Relaxed structures: CaC2

In CaC2, every Ca atom was replaced by Mg or Sr. Each began in the structure of CaC2, and the atoms and the lattice relaxed within its symmetry.

CaC2 (I4/mmm), relaxed in r2SCAN (VASP):
{"group": "I4/mmm", "cell": {"a": 3.872, "c": 6.406}, "sites": [["C", "4e", 0, 0, 0.4021], ["Ca", "2a", 0, 0, 0]]}

CaC2 (I4/mmm), relaxed in LDA (VASP):
{"group": "I4/mmm", "cell": {"a": 3.758, "c": 6.281}, "sites": [["C", "4e", 0, 0, 0.4002], ["Ca", "2a", 0, 0, 0]]}

MgC2 (I4/mmm), relaxed in r2SCAN (VASP):
{"group": "I4/mmm", "cell": {"a": 3.603, "c": 5.626}, "sites": [["C", "4e", 0, 0, 0.3888], ["Mg", "2a", 0, 0, 0]]}

SrC2 (I4/mmm), relaxed in PBE (SIESTA):
{"group": "I4/mmm", "cell": {"a": 4.134, "c": 6.847}, "sites": [["C", "4e", 0, 0, 0.4057], ["Sr", "2a", 0, 0, 0]]}

SrC2 (I4/mmm), held on the lattice of CaC2, relaxed in r2SCAN (VASP):
{"group": "I4/mmm", "cell": {"a": 3.872, "c": 6.406}, "sites": [["C", "4e", 0, 0, 0.403], ["Sr", "2a", 0, 0, 0]]}

SrC2 (I4/mmm), held on the lattice of CaC2, relaxed in PBEsol (Quantum ESPRESSO):
{"group": "I4/mmm", "cell": {"a": 3.818, "c": 6.335}, "sites": [["C", "4e", 0, 0, 0.4012], ["Sr", "2a", 0, 0, 0]]}
